Relaxed structures: Ge2SSe

In Ge2SSe, every Ge atom was replaced by Cd, Sn or Pb. Each began in the structure of Ge2SSe, and the atoms and the lattice relaxed within its symmetry.

Ge2SSe (Pmn21), relaxed in LDA (SIESTA) (doubtful: it relaxed to a cell whose proportions differ from the given one's by over 8%):
{"group": "Pmn2_1", "cell": {"a": 3.79, "b": 10.526, "c": 4.186}, "sites": [["Ge", "2a", 0, 0.1389, 0.395], ["Ge", "2a", 0, 0.6264, 0.1188], ["S", "2a", 0, 0.3982, 0.0021], ["Se", "2a", 0, 0.8928, 0.4841]]}

Cd2SSe (P4/nmm), relaxed in r2SCAN+rVV10 (our DFT code):
{"group": "P4/nmm", "origin": 2, "cell": {"a": 3.927, "c": 11.068}, "sites": [["Cd", "2c", 0.25, 0.25, 0.3809], ["Cd", "2c", 0.25, 0.25, 0.8669], ["S", "2c", 0.25, 0.25, 0.6213], ["Se", "2c", 0.25, 0.25, 0.128]]}

Cd2SSe (P4/nmm), relaxed in rVV10 (our DFT code):
{"group": "P4/nmm", "origin": 2, "cell": {"a": 3.999, "c": 11.298}, "sites": [["Cd", "2c", 0.25, 0.25, 0.3816], ["Cd", "2c", 0.25, 0.25, 0.8658], ["S", "2c", 0.25, 0.25, 0.621], ["Se", "2c", 0.25, 0.25, 0.1282]]}

Sn2SSe (Pmn21), relaxed in rVV10 (our DFT code):
{"group": "Pmn2_1", "cell": {"a": 4.152, "b": 11.65, "c": 4.529}, "sites": [["S", "2a", 0, 0.3998, 0.0209], ["Se", "2a", 0, 0.894, 0.4641], ["Sn", "2a", 0, 0.1347, 0.38], ["Sn", "2a", 0, 0.625, 0.135]]}
